Trigonal NaAl2As2 from first principles

This crystal was built from NaSn2As2 (R-3m) by replacing Sn by Al.

How was it computed?
The geometry is from rev-vdW-DF2 (VASP, 450 eV cutoff) under symmetry constraints. Values from r2SCAN+rVV10 (VASP) follow a separate relaxation.

Computing times, on virtual CPUs of a shared server
Method | k-points | One run
rev-vdW-DF2 (VASP) | 10×10×10 | 1.9 min on 1 CPU
r2SCAN+rVV10 (VASP) | 10×10×10 | 3.3 min on 4 CPUs
One run is the wall time to compute the 5-atom cell from scratch, at fixed geometry with those k-points, plus any analysis of its bands, orbitals and charges, which differs between methods.

A machine-learned potential finds that this structure, once disturbed, distorts and gains at least 182 meV per atom. The plasma energy is the unscreened one, from the bands' slopes on the Fermi surface, which was sampled on a fine grid of its own, and not on the k-mesh. It is not the plasmon's energy, which is shifted by transitions between bands. Among metals that have been measured, Drude fits to optical data mostly come within 10% of such values for simple and noble metals. They are up to about 40% lower for transition metals and their compounds, and lower still for strongly correlated ones. The mean over directions is a root mean square, and can be far from the value in any one direction: here the values in the basal plane and along c differ by a factor of up to 2.1. The product ρλ of resistivity and mean free path follows from the Fermi surface alone, which was sampled on a fine grid of its own, and not on the k-mesh. It assumes one mean free path λ for all electrons, and gives neither ρ nor λ by itself. The smaller it is, the less resistivity a thin film's or wire's surfaces add. As a guide to real films it is rough: among metals that have been measured, fits to resistivity against thickness match it for some, and are larger for most, at times tenfold. The mean over directions is a harmonic one, and can be far from the value in any one direction: here the values in the basal plane and along c differ by a factor of up to 4.5.

Where are the atoms?
The crystal is trigonal (R-3m). Its primitive cell in POSCAR format:
NaAl2As2
1.0
1.9667 3.4065 0
-1.9667 3.4065 0
0 -2.271 8.3545
Na As Al
1 2 2
Direct
0 0 0
0.4155 0.4155 0.2466
0.5845 0.5845 0.7534
0.2131 0.2131 0.6394
0.7869 0.7869 0.3606

What does the calculation predict?
Property | Method and value
Formation energy (eV/atom) | rev-vdW-DF2 gives −0.277, r2SCAN+rVV10 gives −0.348
Volume per atom (Å³) | rev-vdW-DF2 gives 22.39, r2SCAN+rVV10 gives 22.02
Drude plasma energy (mean over directions), in eV | rev-vdW-DF2 gives 3.08
Resistivity times mean free path, ρλ (mean over directions), in 10⁻¹⁶ Ω m² | rev-vdW-DF2 gives 35.3

It has no band gap in rev-vdW-DF2, and the states at the Fermi level are mainly As p and Al p.

What is known of its stability?
At 0 K, rev-vdW-DF2 finds it unstable, with imaginary vibration at the zone centre (down to 38i cm⁻¹).